Computed properties of Zr5ScC3 (Cm)

Zr5ScC3 was built from Sc2C (R-3m) by replacing 83.3% of the Sc by Zr in an ordered pattern.

r2SCAN: meta-GGA DFT, gave the structure
HSE06: hybrid DFT, relaxed for itself
PBEsol: plane-wave DFT, relaxed for itself
PET-OMat-S: machine-learned potential, relaxed for itself

Computing times, on virtual CPUs of a shared AMD EPYC server
Method | k-points | One run
r2SCAN | 6×6×6 | 1.7 min on 1 CPU
PBEsol | 6×6×6 | 56 s on 1 CPU
r2SCAN+rVV10 | 6×6×6 | 62 s on 1 CPU
HSE06 | 6×6×6 | 1.8 min on 4 CPUs
PET-OMat-S | n/a | under 1 s on 1 CPU
One run is the wall time to compute the 9-atom cell from scratch, at fixed geometry with those k-points, plus any analysis of its bands, orbitals and charges, which differs between methods.

The formation energy's elemental references include diamond-cubic C. HSE06 tends to make a metal's bands too wide and its moments too large, so a GGA is often nearer to measurement. The density of states is a broadened average over interpolated bands, and can be 20% or more from the value at the Fermi level itself.

Monoclinic, Cm (No. 8), with a = 5.777 Å, b = 10.011 Å, c = 5.740 Å, β = 109.6°
C 4b (0.335, 0.3321, 0.999), 2a (0.331, 0, 0.001)
Zr 4b (0.090, 0.1667, 0.770), 4b (0.079, 0.3349, 0.231), 2a (0.073, 0, 0.231)
Sc 2a (0.589, 0, 0.768)

Property | r2SCAN | HSE06 | PBEsol | PET-OMat-S
Formation energy (eV/atom) | −0.749 | −0.743 | −0.666 | −0.629
Volume per atom (Å³) | 17.38 | 17.20 | 16.84 | 17.35
Bulk modulus (GPa) | n/a | n/a | 121 | 114
Density of states within 0.4 eV of E_F (states/eV per atom) | 0.49 | 0.33 | 0.57 | n/a
Shear modulus (GPa) | n/a | n/a | 73 | 48
Debye temperature from elasticity (K) | n/a | n/a | 454 | 375

It has no band gap in r2SCAN, and the states at the Fermi level are mainly Zr d. It has none in HSE06 either.

At 0 K, r2SCAN finds no imaginary vibration at the zone centre. Its r2SCAN energy of mixing from Sc2C and Zr2C in the R-3m structure is −7 meV/atom.